Relaxed structures: Fe4N

A uniaxial stress strained Fe4N along [001]. Positive strain is tensile. The atoms and the rest of the lattice relaxed, so that the only stress is the imposed one.

Fe4N (Pm-3m), spin-polarized, relaxed in rSCAN (VASP) (doubtful):
{"group": "Pm-3m", "cell": {"a": 3.792}, "sites": [["Fe", "1a", 0, 0, 0], ["Fe", "3c", 0, 0.5, 0.5], ["N", "1b", 0.5, 0.5, 0.5]]}

Fe4N (Pm-3m), -0.5% uniaxial strain along [001], spin-polarized, relaxed in PBEsol (VASP) (doubtful):
{"group": "P4/mmm", "cell": {"a": 3.705, "c": 3.681}, "sites": [["Fe", "1a", 0, 0, 0], ["Fe", "1c", 0.5, 0.5, 0], ["Fe", "2e", 0, 0.5, 0.5], ["N", "1d", 0.5, 0.5, 0.5]]}

Fe4N (Pm-3m), -0.5% uniaxial strain along [001], spin-polarized, relaxed in rSCAN (VASP) (doubtful):
{"group": "P4/mmm", "cell": {"a": 3.797, "c": 3.773}, "sites": [["Fe", "1a", 0, 0, 0], ["Fe", "1c", 0.5, 0.5, 0], ["Fe", "2e", 0, 0.5, 0.5], ["N", "1d", 0.5, 0.5, 0.5]]}

Fe4N (Pm-3m), -0.5% uniaxial strain along [001], spin-polarized, relaxed in PBE (SIESTA) (doubtful):
{"group": "P4/mmm", "cell": {"a": 3.804, "c": 3.777}, "sites": [["Fe", "1a", 0, 0, 0], ["Fe", "1c", 0.5, 0.5, 0], ["Fe", "2e", 0, 0.5, 0.5], ["N", "1d", 0.5, 0.5, 0.5]]}

Fe4N (Pm-3m), +0.5% uniaxial strain along [001], spin-polarized, relaxed in PBEsol (VASP) (doubtful):
{"group": "P4/mmm", "cell": {"a": 3.695, "c": 3.718}, "sites": [["Fe", "1a", 0, 0, 0], ["Fe", "1c", 0.5, 0.5, 0], ["Fe", "2e", 0, 0.5, 0.5], ["N", "1d", 0.5, 0.5, 0.5]]}

Fe4N (Pm-3m), +0.5% uniaxial strain along [001], spin-polarized, relaxed in rSCAN (VASP) (doubtful):
{"group": "P4/mmm", "cell": {"a": 3.786, "c": 3.811}, "sites": [["Fe", "1a", 0, 0, 0], ["Fe", "1c", 0.5, 0.5, 0], ["Fe", "2e", 0, 0.5, 0.5], ["N", "1d", 0.5, 0.5, 0.5]]}

Fe4N (Pm-3m), +0.5% uniaxial strain along [001], spin-polarized, relaxed in PBE (SIESTA) (doubtful):
{"group": "P4/mmm", "cell": {"a": 3.794, "c": 3.815}, "sites": [["Fe", "1a", 0, 0, 0], ["Fe", "1c", 0.5, 0.5, 0], ["Fe", "2e", 0, 0.5, 0.5], ["N", "1d", 0.5, 0.5, 0.5]]}

Fe4N (Pm-3m), +1% uniaxial strain along [001], spin-polarized, relaxed in PBEsol (VASP) (doubtful):
{"group": "P4/mmm", "cell": {"a": 3.691, "c": 3.737}, "sites": [["Fe", "1a", 0, 0, 0], ["Fe", "1c", 0.5, 0.5, 0], ["Fe", "2e", 0, 0.5, 0.5], ["N", "1d", 0.5, 0.5, 0.5]]}

Fe4N (Pm-3m), +1% uniaxial strain along [001], spin-polarized, relaxed in rSCAN (VASP) (doubtful):
{"group": "P4/mmm", "cell": {"a": 3.781, "c": 3.83}, "sites": [["Fe", "1a", 0, 0, 0], ["Fe", "1c", 0.5, 0.5, 0], ["Fe", "2e", 0, 0.5, 0.5], ["N", "1d", 0.5, 0.5, 0.5]]}

Fe4N (Pm-3m), +1% uniaxial strain along [001], spin-polarized, relaxed in PBE (SIESTA) (doubtful):
{"group": "P4/mmm", "cell": {"a": 3.794, "c": 3.834}, "sites": [["Fe", "1a", 0, 0, 0], ["Fe", "1c", 0.5, 0.5, 0], ["Fe", "2e", 0, 0.5, 0.5], ["N", "1d", 0.5, 0.5, 0.5]]}

Fe4N (Pm-3m), +1% uniaxial strain along [001], other dimensions held, spin-polarized, relaxed in PBEsol (VASP) (doubtful):
{"group": "P4/mmm", "cell": {"a": 3.7, "c": 3.737}, "sites": [["Fe", "1a", 0, 0, 0], ["Fe", "1c", 0.5, 0.5, 0], ["Fe", "2e", 0, 0.5, 0.5], ["N", "1d", 0.5, 0.5, 0.5]]}

Fe4N (Pm-3m), +1% uniaxial strain along [001], other dimensions held, spin-polarized, relaxed in rSCAN (VASP) (doubtful):
{"group": "P4/mmm", "cell": {"a": 3.792, "c": 3.83}, "sites": [["Fe", "1a", 0, 0, 0], ["Fe", "1c", 0.5, 0.5, 0], ["Fe", "2e", 0, 0.5, 0.5], ["N", "1d", 0.5, 0.5, 0.5]]}

Fe4N (Pm-3m), +1% uniaxial strain along [001], other dimensions held, spin-polarized, relaxed in PBE (SIESTA) (doubtful):
{"group": "P4/mmm", "cell": {"a": 3.796, "c": 3.834}, "sites": [["Fe", "1a", 0, 0, 0], ["Fe", "1c", 0.5, 0.5, 0], ["Fe", "2e", 0, 0.5, 0.5], ["N", "1d", 0.5, 0.5, 0.5]]}
